Relaxed structures: FeCo4Al3

One point defect at a time was put into FeCo4Al3: Fe-on-Al antisite (site 1 of 2); Fe vacancy. The perfect cell has 32 atoms. Its lattice was held, and the atoms relaxed.

FeCo4Al3 (P4/mmm), spin-polarized, relaxed in PBEsol:
{"group": "P4/mmm", "cell": {"a": 2.826, "c": 11.25}, "sites": [["Al", "1b", 0, 0, 0.5], ["Al", "2g", 0, 0, 0.2483], ["Co", "2h", 0.5, 0.5, 0.1198], ["Co", "2h", 0.5, 0.5, 0.3744], ["Fe", "1a", 0, 0, 0]]}

FeCo4Al3 (P4/mmm), spin-polarized, relaxed in r2SCAN:
{"group": "P4/mmm", "cell": {"a": 2.827, "c": 11.409}, "sites": [["Al", "1b", 0, 0, 0.5], ["Al", "2g", 0, 0, 0.2494], ["Co", "2h", 0.5, 0.5, 0.1209], ["Co", "2h", 0.5, 0.5, 0.3755], ["Fe", "1a", 0, 0, 0]]}

A neutral Fe-on-Al antisite (site 1 of 2) in FeCo4Al3 (P4/mmm), 32-atom cell, spin-polarized, relaxed in PBEsol:
{"group": "I4/mmm", "cell": {"a": 5.652, "c": 22.501}, "sites": [["Al", "2b", 0, 0, 0.5], ["Al", "4c", 0, 0.5, 0], ["Al", "4e", 0, 0, 0.1252], ["Al", "4e", 0, 0, 0.3747], ["Al", "8g", 0, 0.5, 0.1256], ["Co", "16m", 0.2481, 0.2481, 0.0623], ["Co", "16m", 0.25, 0.25, 0.1901], ["Fe", "2a", 0, 0, 0], ["Fe", "4d", 0, 0.5, 0.25], ["Fe", "4e", 0, 0, 0.25]]}

A neutral Fe-on-Al antisite (site 1 of 2) in FeCo4Al3 (P4/mmm), 32-atom cell, spin-polarized, relaxed in r2SCAN:
{"group": "I4/mmm", "cell": {"a": 5.653, "c": 22.817}, "sites": [["Al", "2b", 0, 0, 0.5], ["Al", "4c", 0, 0.5, 0], ["Al", "4e", 0, 0, 0.1249], ["Al", "4e", 0, 0, 0.3752], ["Al", "8g", 0, 0.5, 0.1252], ["Co", "16m", 0.2484, 0.2484, 0.0621], ["Co", "16m", 0.25, 0.25, 0.3102], ["Fe", "2a", 0, 0, 0], ["Fe", "4d", 0, 0.5, 0.25], ["Fe", "4e", 0, 0, 0.25]]}

A neutral Fe vacancy in FeCo4Al3 (P4/mmm), 32-atom cell, spin-polarized, relaxed in PBEsol:
{"group": "I4/mmm", "cell": {"a": 5.652, "c": 22.501}, "sites": [["Al", "4d", 0, 0.5, 0.25], ["Al", "4e", 0, 0, 0.1228], ["Al", "4e", 0, 0, 0.2498], ["Al", "4e", 0, 0, 0.3794], ["Al", "8g", 0, 0.5, 0.1222], ["Co", "16m", 0.2459, 0.2459, 0.0586], ["Co", "16m", 0.2493, 0.2493, 0.3134], ["Fe", "2b", 0, 0, 0.5], ["Fe", "4c", 0, 0.5, 0]]}

A neutral Fe vacancy in FeCo4Al3 (P4/mmm), 32-atom cell, spin-polarized, relaxed in r2SCAN:
{"group": "I4/mmm", "cell": {"a": 5.653, "c": 22.817}, "sites": [["Al", "4d", 0, 0.5, 0.25], ["Al", "4e", 0, 0, 0.1235], ["Al", "4e", 0, 0, 0.2499], ["Al", "4e", 0, 0, 0.3781], ["Al", "8g", 0, 0.5, 0.1231], ["Co", "16m", 0.2479, 0.2479, 0.0596], ["Co", "16m", 0.2496, 0.2496, 0.3129], ["Fe", "2b", 0, 0, 0.5], ["Fe", "4c", 0, 0.5, 0]]}
